Relaxed structures: Cu3Al

In Cu3Al, one Cu atom in 24 (next to 8 Cu) was replaced by Zn, Ag or Au. All runs used one cell of 32 atoms, in which the atoms and the lattice relaxed.

Zn substituting for Cu (next to 8 Cu) in Cu3Al (Fm-3m), 1 in 24, relaxed in r2SCAN:
{"group": "Fm-3m", "cell": {"a": 11.586}, "sites": [["Al", "8c", 0.25, 0.25, 0.25], ["Al", "24e", 0, 0, 0.2522], ["Cu", "4b", 0, 0, 0.5], ["Cu", "24d", 0, 0.25, 0.25], ["Cu", "32f", 0.1253, 0.1253, 0.1253], ["Cu", "32f", 0.1254, 0.1254, 0.3746], ["Zn", "4a", 0, 0, 0]]}

Zn substituting for Cu (next to 8 Cu) in Cu3Al (Fm-3m), 1 in 24, relaxed in PBEsol:
{"group": "Fm-3m", "cell": {"a": 11.558}, "sites": [["Al", "8c", 0.25, 0.25, 0.25], ["Al", "24e", 0, 0, 0.2523], ["Cu", "4b", 0, 0, 0.5], ["Cu", "24d", 0, 0.25, 0.25], ["Cu", "32f", 0.1252, 0.1252, 0.1252], ["Cu", "32f", 0.1254, 0.1254, 0.3746], ["Zn", "4a", 0, 0, 0]]}

Zn substituting for Cu (next to 8 Cu) in Cu3Al (Fm-3m), 1 in 24, relaxed in r2SCAN+SOC:
{"group": "Fm-3m", "cell": {"a": 11.586}, "sites": [["Al", "8c", 0.25, 0.25, 0.25], ["Al", "24e", 0, 0, 0.2522], ["Cu", "4b", 0, 0, 0.5], ["Cu", "24d", 0, 0.25, 0.25], ["Cu", "32f", 0.1253, 0.1253, 0.1253], ["Cu", "32f", 0.1254, 0.1254, 0.3746], ["Zn", "4a", 0, 0, 0]]}

Zn substituting for Cu (next to 8 Cu) in Cu3Al (Fm-3m), 1 in 24, relaxed in HSE06:
{"group": "Fm-3m", "cell": {"a": 11.714}, "sites": [["Al", "8c", 0.25, 0.25, 0.25], ["Al", "24e", 0, 0, 0.2523], ["Cu", "4b", 0, 0, 0.5], ["Cu", "24d", 0, 0.25, 0.25], ["Cu", "32f", 0.1253, 0.1253, 0.1253], ["Cu", "32f", 0.1254, 0.1254, 0.3746], ["Zn", "4a", 0, 0, 0]]}

Ag substituting for Cu (next to 8 Cu) in Cu3Al (Fm-3m), 1 in 24, relaxed in r2SCAN:
{"group": "Fm-3m", "cell": {"a": 11.628}, "sites": [["Ag", "4a", 0, 0, 0], ["Al", "8c", 0.25, 0.25, 0.25], ["Al", "24e", 0, 0, 0.2512], ["Cu", "4b", 0, 0, 0.5], ["Cu", "24d", 0, 0.25, 0.25], ["Cu", "32f", 0.1252, 0.1252, 0.3748], ["Cu", "32f", 0.1286, 0.1286, 0.1286]]}

Ag substituting for Cu (next to 8 Cu) in Cu3Al (Fm-3m), 1 in 24, relaxed in PBEsol:
{"group": "Fm-3m", "cell": {"a": 11.597}, "sites": [["Ag", "4a", 0, 0, 0], ["Al", "8c", 0.25, 0.25, 0.25], ["Al", "24e", 0, 0, 0.2509], ["Cu", "4b", 0, 0, 0.5], ["Cu", "24d", 0, 0.25, 0.25], ["Cu", "32f", 0.1251, 0.1251, 0.3749], ["Cu", "32f", 0.1286, 0.1286, 0.1286]]}

Ag substituting for Cu (next to 8 Cu) in Cu3Al (Fm-3m), 1 in 24, relaxed in r2SCAN+SOC:
{"group": "Fm-3m", "cell": {"a": 11.628}, "sites": [["Ag", "4a", 0, 0, 0], ["Al", "8c", 0.25, 0.25, 0.25], ["Al", "24e", 0, 0, 0.2512], ["Cu", "4b", 0, 0, 0.5], ["Cu", "24d", 0, 0.25, 0.25], ["Cu", "32f", 0.1252, 0.1252, 0.3748], ["Cu", "32f", 0.1286, 0.1286, 0.1286]]}

Ag substituting for Cu (next to 8 Cu) in Cu3Al (Fm-3m), 1 in 24, relaxed in HSE06:
{"group": "Fm-3m", "cell": {"a": 11.753}, "sites": [["Ag", "4a", 0, 0, 0], ["Al", "8c", 0.25, 0.25, 0.25], ["Al", "24e", 0, 0, 0.2511], ["Cu", "4b", 0, 0, 0.5], ["Cu", "24d", 0, 0.25, 0.25], ["Cu", "32f", 0.1251, 0.1251, 0.3749], ["Cu", "32f", 0.1285, 0.1285, 0.1285]]}

Au substituting for Cu (next to 8 Cu) in Cu3Al (Fm-3m), 1 in 24, relaxed in r2SCAN:
{"group": "Fm-3m", "cell": {"a": 11.632}, "sites": [["Al", "8c", 0.25, 0.25, 0.25], ["Al", "24e", 0, 0, 0.2507], ["Au", "4a", 0, 0, 0], ["Cu", "4b", 0, 0, 0.5], ["Cu", "24d", 0, 0.25, 0.25], ["Cu", "32f", 0.1251, 0.1251, 0.3749], ["Cu", "32f", 0.1292, 0.1292, 0.1292]]}

Au substituting for Cu (next to 8 Cu) in Cu3Al (Fm-3m), 1 in 24, relaxed in PBEsol:
{"group": "Fm-3m", "cell": {"a": 11.601}, "sites": [["Al", "8c", 0.25, 0.25, 0.25], ["Al", "24e", 0, 0, 0.2505], ["Au", "4a", 0, 0, 0], ["Cu", "4b", 0, 0, 0.5], ["Cu", "24d", 0, 0.25, 0.25], ["Cu", "32f", 0.1251, 0.1251, 0.3749], ["Cu", "32f", 0.1292, 0.1292, 0.1292]]}

Au substituting for Cu (next to 8 Cu) in Cu3Al (Fm-3m), 1 in 24, relaxed in r2SCAN+SOC:
{"group": "Fm-3m", "cell": {"a": 11.629}, "sites": [["Al", "8c", 0.25, 0.25, 0.25], ["Al", "24e", 0, 0, 0.2505], ["Au", "4a", 0, 0, 0], ["Cu", "4b", 0, 0, 0.5], ["Cu", "24d", 0, 0.25, 0.25], ["Cu", "32f", 0.1251, 0.1251, 0.3749], ["Cu", "32f", 0.1291, 0.1291, 0.1291]]}

Au substituting for Cu (next to 8 Cu) in Cu3Al (Fm-3m), 1 in 24, relaxed in HSE06:
{"group": "Fm-3m", "cell": {"a": 11.752}, "sites": [["Al", "8c", 0.25, 0.25, 0.25], ["Al", "24e", 0, 0, 0.2501], ["Au", "4a", 0, 0, 0], ["Cu", "4b", 0, 0, 0.5], ["Cu", "24d", 0, 0.25, 0.25], ["Cu", "32f", 0.125, 0.125, 0.375], ["Cu", "32f", 0.1289, 0.1289, 0.1289]]}
